Relaxed structures: TaW2Mo3

Films of TaW2Mo3 with (010) faces were cut to different thicknesses. Each has the bulk's composition, and bare surfaces. Indices refer to the conventional cell of the ordered crystal (Cmm2). The in-plane lattice was held at the bulk's, and all atoms relaxed.

The (010) surface of TaW2Mo3 (Cmm2), 4.5 Å film, relaxed in PBEsol (VASP):
12
Lattice="3.1595 0 0 0 13.375 0 0 0 15.2446" pbc="T T F"
Ta 0 6.689 6.451
Mo 1.58 4.5 6.631
W 1.58 8.91 6.6
W 0 11.128 6.601
Mo 1.58 13.348 6.635
Mo 0 2.237 6.657
Mo 1.58 2.237 8.588
Mo 0 4.5 8.614
W 0 8.91 8.645
W 1.58 11.128 8.643
Mo 0 13.348 8.609
Ta 1.58 6.689 8.794

The (010) surface of TaW2Mo3 (Cmm2), 6.7 Å film, relaxed in PBEsol (VASP):
18
Lattice="3.1595 0 0 0 13.375 0 0 0 17.4892" pbc="T T F"
Ta 0 6.674 6.409
Mo 1.58 0.006 6.628
Mo 0 2.23 6.607
Mo 1.58 4.4 6.585
W 1.58 8.963 6.572
W 0 11.164 6.581
Mo 0 0.007 8.745
Mo 1.58 2.245 8.745
Mo 0 4.45 8.745
Ta 1.58 6.672 8.745
W 0 8.918 8.745
W 1.58 11.146 8.745
Mo 1.58 0.006 10.861
Mo 0 2.23 10.882
Mo 1.58 4.4 10.904
W 1.58 8.963 10.917
W 0 11.164 10.908
Ta 0 6.674 11.081

The (010) surface of TaW2Mo3 (Cmm2), 9.0 Å film, relaxed in PBEsol (VASP):
24
Lattice="3.1595 0 0 0 13.375 0 0 0 19.7338" pbc="T T F"
Ta 0 6.676 6.406
Mo 1.58 0.002 6.621
Mo 0 2.219 6.628
Mo 1.58 4.404 6.581
W 1.58 8.971 6.565
W 0 11.167 6.591
Mo 0 4.432 8.731
Ta 1.58 6.673 8.702
W 0 8.937 8.73
Mo 0 0.007 8.751
Mo 1.58 2.232 8.755
W 1.58 11.155 8.753
Mo 1.58 0.007 10.983
Mo 0 2.232 10.978
Mo 1.58 4.432 11.003
Ta 0 6.673 11.032
W 1.58 8.937 11.004
W 0 11.155 10.981
Mo 0 0.002 13.113
Mo 1.58 2.219 13.105
W 1.58 11.167 13.142
Mo 0 4.404 13.152
W 0 8.971 13.169
Ta 1.58 6.676 13.328
